Monoclinic Mn2TiV2O8 from first principles

The starting structure is that of Mn3V2O8 (Cmce), with the Mn on one of its sites replaced by Ti.

VASP relaxed the atoms and the lattice in PBE+U, with PBE PAW potentials (O, Ti_pv, V_pv, Mn_pv), a 520 eV cutoff, Gaussian smearing of 0.05 eV, U = 3.25 eV on V d, U = 3.9 eV on Mn d and 4×4×3 k-points along the computed cell's own vectors. r2SCAN was run once at that geometry, with no U, from the same starting spins. The spins are collinear and spin–orbit coupling is left out, so no moment has an orbital part. An atom's moment is the part within a sphere round it, so the atoms' moments needn't add up to the cell's. In a test, such moments on V to Ni lay typically 0.2 to 0.4 μB from measured ordered moments. In a test, a search of spin orders like the one below ended with antiparallel spins for three in four known antiferromagnets, and with parallel ones for seven in eight ferromagnets.

Computing times, on virtual CPUs of a shared server
Method | k-points | Work | Runs | Total CPU time
PBE+U (VASP) | 4×4×3 | 1 cell of 26 atoms, relaxed | 12 | 11 h
r2SCAN (VASP) | 4×4×3 | 1 cell of 26 atoms, fixed geometry | 1 | 2 h
A total includes any relaxation, mostly from another method's geometry, and further runs for band edges, spin states, other properties or references, whose cells and meshes can differ.

The PBE+U formation energy is against the pure elements, each relaxed by the same method but with no U on V or Mn. It includes the fitted corrections of Wang et al. (2021) that the Materials Project uses: −0.687 eV for each O, −1.700 eV for each V and −1.668 eV for each Mn. In a test on known compounds, such values lay typically 0.05 eV per atom from measured enthalpies, and over 0.18 in one case of ten. It doesn't show whether the crystal is stable against other compounds.

The crystal is monoclinic (P21/c). Its 26-atom cell in JSON:
{"lattice_angstrom": [[2.9036, -6.0905, 0.0], [3.0954, 6.1855, 0.0], [0.0, 0.0, 8.5768]], "species": ["O", "O", "O", "O", "O", "O", "O", "O", "O", "O", "O", "O", "O", "O", "O", "O", "Ti", "Ti", "V", "V", "V", "V", "Mn", "Mn", "Mn", "Mn"], "fractional": [[0.3653, 0.1468, 0.4968], [0.1365, 0.3526, 0.5018], [0.1347, 0.3532, 0.9968], [0.3635, 0.1474, 0.0018], [0.6347, 0.8532, 0.5032], [0.8635, 0.6474, 0.4982], [0.8653, 0.6468, 0.0032], [0.6365, 0.8526, 0.9982], [0.498, 0.4998, 0.7312], [0.502, 0.5002, 0.2688], [0.7199, 0.24, 0.7691], [0.2801, 0.76, 0.2309], [0.7801, 0.26, 0.2691], [0.002, 0.0002, 0.2312], [0.998, 0.9998, 0.7688], [0.2199, 0.74, 0.7309], [0.5, 0.5, 0.5], [0.0, 0.0, 0.0], [0.1308, 0.8912, 0.6228], [0.8692, 0.1088, 0.3772], [0.3692, 0.6088, 0.1228], [0.6308, 0.3912, 0.8772], [0.4012, 0.1203, 0.2464], [0.0988, 0.3797, 0.7464], [0.9012, 0.6203, 0.2536], [0.5988, 0.8797, 0.7536]]}

Spin moments in μB, in the same order of atoms:
PBE+U: −0.02 0.02 −0.02 0.02 0.02 −0.02 0.02 −0.02 0.01 −0.01 0.04 −0.04 0.04 0.01 −0.01 −0.04 0.00 0.00 1.02 −1.02 1.02 −1.02 4.54 4.54 −4.54 −4.54
r2SCAN: −0.02 0.02 −0.02 0.02 0.02 −0.02 0.02 −0.02 0.02 −0.02 0.04 −0.04 0.04 0.02 −0.02 −0.04 0.00 0.00 1.00 −1.00 1.00 −1.00 4.40 4.40 −4.40 −4.40

Property | Method and value
Net spin moment of the 26-atom cell | PBE+U gives 0.00 μB, r2SCAN gives 0.01 μB
Formation energy | PBE+U gives −2.488 eV/atom
Volume | PBE+U gives 12.14 Å³ per atom

In PBE+U the state given has antiparallel spins that cancel, and a gap at the computed k-points. Its spins started with sizes of 3 μB on V and 5 μB on Mn. The crystal was first relaxed from a start with parallel spins, and two other patterns of signs were then tried at that geometry. The lower lay 2 meV per atom of Mn or V below the first state, so it was relaxed in its turn and is the one given. The first had parallel spins, with a net moment of 24.00 μB for this cell. So small a difference leaves the true order open. The relaxation kept the symmetry of the atoms and their starting spins. Any distortions of under 0.02 Å were then averaged out. The crystal started in the space group Cmce and ended in P21/c. That change may belong to this one state at 0 K, and need not be seen in a sample.